Relaxed structures: GaAlAs2

A uniaxial stress strained GaAlAs2 along [0001]. Positive strain is tensile. Indices refer to the conventional cell of the ordered crystal (R3m). On the cubic axes of the simpler crystal in which Al and Ga aren't told apart, [0001] is of the type <111>. The atoms and the rest of the lattice relaxed, so that the only stress is the imposed one.

GaAlAs2 (R3m), -3% uniaxial strain along [0001], relaxed in PBE (GPAW):
{"group": "R3m", "cell": {"a": 4.093, "c": 19.319}, "sites": [["Al", "3a", 0, 0, 0.6263], ["As", "3a", 0, 0, 0.4998], ["As", "3a", 0, 0, 0.9982], ["Ga", "3a", 0, 0, 0.1257]]}

GaAlAs2 (R3m), -1.5% uniaxial strain along [0001], relaxed in PBE (GPAW):
{"group": "R3m", "cell": {"a": 4.08, "c": 19.618}, "sites": [["Al", "3a", 0, 0, 0.3743], ["As", "3a", 0, 0, 0.0012], ["As", "3a", 0, 0, 0.4998], ["Ga", "3a", 0, 0, 0.8747]]}

GaAlAs2 (R3m), +1.5% uniaxial strain along [0001], relaxed in PBE (GPAW):
{"group": "R3m", "cell": {"a": 4.057, "c": 20.215}, "sites": [["Al", "3a", 0, 0, 0.3751], ["As", "3a", 0, 0, 0.0003], ["As", "3a", 0, 0, 0.4991], ["Ga", "3a", 0, 0, 0.8755]]}

GaAlAs2 (R3m), +3% uniaxial strain along [0001], relaxed in PBE (GPAW):
{"group": "R3m", "cell": {"a": 4.047, "c": 20.514}, "sites": [["Al", "3a", 0, 0, 0.6246], ["As", "3a", 0, 0, 0.0001], ["As", "3a", 0, 0, 0.5012], ["Ga", "3a", 0, 0, 0.1242]]}

GaAlAs2 (R3m), +3% uniaxial strain along [0001], other dimensions held, relaxed in PBE (GPAW):
{"group": "R3m", "cell": {"a": 4.068, "c": 20.514}, "sites": [["Al", "3a", 0, 0, 0.3753], ["As", "3a", 0, 0, 0], ["As", "3a", 0, 0, 0.499], ["Ga", "3a", 0, 0, 0.8757]]}
